Relaxed structures: W5Ge3

Biaxial strain was applied to W5Ge3 in the (001) plane. Positive strain is tensile. The atoms and the rest of the lattice relaxed, so that the only stress is the imposed one.

W5Ge3 (I4/mcm), -1% biaxial strain in the (001) plane, relaxed in r2SCAN (VASP):
{"group": "I4/mcm", "cell": {"a": 9.729, "c": 5.068}, "sites": [["Ge", "4a", 0, 0, 0.25], ["Ge", "8h", 0.1698, 0.3302, 0.5], ["W", "4b", 0, 0.5, 0.25], ["W", "16k", 0.074, 0.2295, 0]]}

W5Ge3 (I4/mcm), -1% biaxial strain in the (001) plane, relaxed in PBEsol (VASP):
{"group": "I4/mcm", "cell": {"a": 9.696, "c": 5.054}, "sites": [["Ge", "4a", 0, 0, 0.25], ["Ge", "8h", 0.1703, 0.3297, 0.5], ["W", "4b", 0, 0.5, 0.25], ["W", "16k", 0.0734, 0.2297, 0]]}

W5Ge3 (I4/mcm), -2% biaxial strain in the (001) plane, relaxed in r2SCAN (VASP):
{"group": "I4/mcm", "cell": {"a": 9.63, "c": 5.129}, "sites": [["Ge", "4a", 0, 0, 0.25], ["Ge", "8h", 0.1702, 0.3298, 0.5], ["W", "4b", 0, 0.5, 0.25], ["W", "16k", 0.0727, 0.2289, 0]]}

W5Ge3 (I4/mcm), -2% biaxial strain in the (001) plane, relaxed in PBEsol (VASP):
{"group": "I4/mcm", "cell": {"a": 9.598, "c": 5.116}, "sites": [["Ge", "4a", 0, 0, 0.25], ["Ge", "8h", 0.1709, 0.3291, 0.5], ["W", "4b", 0, 0.5, 0.25], ["W", "16k", 0.0719, 0.2292, 0]]}

W5Ge3 (I4/mcm), -3% biaxial strain in the (001) plane, relaxed in r2SCAN (VASP):
{"group": "I4/mcm", "cell": {"a": 9.532, "c": 5.196}, "sites": [["Ge", "4a", 0, 0, 0.25], ["Ge", "8h", 0.1708, 0.3292, 0.5], ["W", "4b", 0, 0.5, 0.25], ["W", "16k", 0.0713, 0.2283, 0]]}

W5Ge3 (I4/mcm), -3% biaxial strain in the (001) plane, relaxed in PBEsol (VASP):
{"group": "I4/mcm", "cell": {"a": 9.5, "c": 5.18}, "sites": [["Ge", "4a", 0, 0, 0.25], ["Ge", "8h", 0.1713, 0.3287, 0.5], ["W", "4b", 0, 0.5, 0.25], ["W", "16k", 0.0707, 0.2286, 0]]}

W5Ge3 (I4/mcm), -3% biaxial strain in the (001) plane, other dimensions held, relaxed in r2SCAN (VASP):
{"group": "I4/mcm", "cell": {"a": 9.532, "c": 5.019}, "sites": [["Ge", "4a", 0, 0, 0.25], ["Ge", "8h", 0.1697, 0.3303, 0.5], ["W", "4b", 0, 0.5, 0.25], ["W", "16k", 0.0739, 0.2281, 0]]}

W5Ge3 (I4/mcm), -3% biaxial strain in the (001) plane, other dimensions held, relaxed in PBEsol (VASP):
{"group": "I4/mcm", "cell": {"a": 9.5, "c": 5.003}, "sites": [["Ge", "4a", 0, 0, 0.25], ["Ge", "8h", 0.1702, 0.3298, 0.5], ["W", "4b", 0, 0.5, 0.25], ["W", "16k", 0.0733, 0.2283, 0]]}
